Relaxed structures: Mg2CdZnTe4

Shear strain was applied to Mg2CdZnTe4 between [010] and [100]. The strain is the decrease of the right angle between them, in hundredths of a radian. Indices refer to the conventional cell of the ordered crystal (Pmm2). On the tetragonal axes of the simpler crystal in which Zn and Cd aren't told apart, [010] is of the type <100> and [100] is of the type <100>. Only the atoms relaxed in the strained cells.

Mg2CdZnTe4 (Pmm2), relaxed in r2SCAN+D3(BJ)-ATM (our DFT code):
{"group": "Pmm2", "cell": {"a": 4.493, "b": 9.025, "c": 6.374}, "sites": [["Cd", "1b", 0, 0.5, 0.0015], ["Mg", "2h", 0.5, 0.2416, 0.5006], ["Te", "1c", 0.5, 0, 0.772], ["Te", "1d", 0.5, 0.5, 0.7347], ["Te", "2g", 0, 0.2377, 0.2449], ["Zn", "1a", 0, 0, 0.0007]]}

Mg2CdZnTe4 (Pmm2), relaxed in LDA (CP2K):
{"group": "Pmm2", "cell": {"a": 4.466, "b": 8.95, "c": 6.336}, "sites": [["Cd", "1b", 0, 0.5, 0.0025], ["Mg", "2h", 0.5, 0.2417, 0.4996], ["Te", "1c", 0.5, 0, 0.7747], ["Te", "1d", 0.5, 0.5, 0.7391], ["Te", "2g", 0, 0.2372, 0.2424], ["Zn", "1a", 0, 0, 0.9996]]}

Mg2CdZnTe4 (Pmm2), +1.12% shear strain between [010] and [100], relaxed in r2SCAN (our DFT code):
{"group": "P2", "cell": {"a": 4.515, "b": 6.404, "c": 9.068, "beta": 90.64}, "sites": [["Cd", "1b", 0, 0.0011, 0.5], ["Mg", "2e", 0.4994, 0.5006, 0.7584], ["Te", "1c", 0.5, 0.7721, 0], ["Te", "1d", 0.5, 0.735, 0.5], ["Te", "2e", 0.0006, 0.2448, 0.2378], ["Zn", "1a", 0, 0.0011, 0]]}

Mg2CdZnTe4 (Pmm2), +1.12% shear strain between [010] and [100], relaxed in PBEsol (our DFT code):
{"group": "P2", "cell": {"a": 4.482, "b": 6.371, "c": 8.997, "beta": 90.64}, "sites": [["Cd", "1b", 0, 0.001, 0.5], ["Mg", "2e", 0.4993, 0.5006, 0.7585], ["Te", "1c", 0.5, 0.7741, 0], ["Te", "1d", 0.5, 0.7373, 0.5], ["Te", "2e", 0.0007, 0.2428, 0.2381], ["Zn", "1a", 0, 0.0008, 0]]}

Mg2CdZnTe4 (Pmm2), +1.12% shear strain between [010] and [100], relaxed in LDA (CP2K):
{"group": "P2", "cell": {"a": 4.464, "b": 6.336, "c": 8.956, "beta": 90.64}, "sites": [["Cd", "1b", 0, 0.0023, 0.5], ["Mg", "2e", 0.4932, 0.5003, 0.2416], ["Te", "1c", 0.5, 0.7748, 0], ["Te", "1d", 0.5, 0.7389, 0.5], ["Te", "2e", 0.0053, 0.2419, 0.7628], ["Zn", "1a", 0, 0.9996, 0]]}

Mg2CdZnTe4 (Pmm2), +2.25% shear strain between [010] and [100], relaxed in r2SCAN (our DFT code):
{"group": "P2", "cell": {"a": 4.515, "b": 6.404, "c": 9.068, "beta": 91.29}, "sites": [["Cd", "1b", 0, 0.0011, 0.5], ["Mg", "2e", 0.4987, 0.5006, 0.7584], ["Te", "1c", 0.5, 0.7721, 0], ["Te", "1d", 0.5, 0.735, 0.5], ["Te", "2e", 0.0012, 0.2448, 0.2378], ["Zn", "1a", 0, 0.0011, 0]]}

Mg2CdZnTe4 (Pmm2), +2.25% shear strain between [010] and [100], relaxed in PBEsol (our DFT code):
{"group": "P2", "cell": {"a": 4.482, "b": 6.371, "c": 8.997, "beta": 91.29}, "sites": [["Cd", "1b", 0, 0.001, 0.5], ["Mg", "2e", 0.4985, 0.5006, 0.7585], ["Te", "1c", 0.5, 0.7741, 0], ["Te", "1d", 0.5, 0.7373, 0.5], ["Te", "2e", 0.0014, 0.2428, 0.2381], ["Zn", "1a", 0, 0.0008, 0]]}

Mg2CdZnTe4 (Pmm2), +3.38% shear strain between [010] and [100], relaxed in r2SCAN (our DFT code):
{"group": "P2", "cell": {"a": 4.516, "b": 6.404, "c": 9.069, "beta": 91.94}, "sites": [["Cd", "1b", 0, 0.0011, 0.5], ["Mg", "2e", 0.4981, 0.5006, 0.7584], ["Te", "1c", 0.5, 0.7721, 0], ["Te", "1d", 0.5, 0.735, 0.5], ["Te", "2e", 0.0018, 0.2448, 0.2378], ["Zn", "1a", 0, 0.0011, 0]]}

Mg2CdZnTe4 (Pmm2), +3.38% shear strain between [010] and [100], relaxed in PBEsol (our DFT code):
{"group": "P2", "cell": {"a": 4.483, "b": 6.371, "c": 8.998, "beta": 91.94}, "sites": [["Cd", "1b", 0, 0.001, 0.5], ["Mg", "2e", 0.4979, 0.5006, 0.7585], ["Te", "1c", 0.5, 0.774, 0], ["Te", "1d", 0.5, 0.7373, 0.5], ["Te", "2e", 0.002, 0.2428, 0.2381], ["Zn", "1a", 0, 0.0008, 0]]}

Mg2CdZnTe4 (Pmm2), +3.38% shear strain between [010] and [100], relaxed in r2SCAN+D3(BJ)-ATM (our DFT code):
{"group": "P2", "cell": {"a": 4.493, "b": 6.374, "c": 9.026, "beta": 91.94}, "sites": [["Cd", "1b", 0, 0.0016, 0.5], ["Mg", "2e", 0.4979, 0.5006, 0.7584], ["Te", "1c", 0.5, 0.772, 0], ["Te", "1d", 0.5, 0.7347, 0.5], ["Te", "2e", 0.0019, 0.2449, 0.2377], ["Zn", "1a", 0, 0.0007, 0]]}
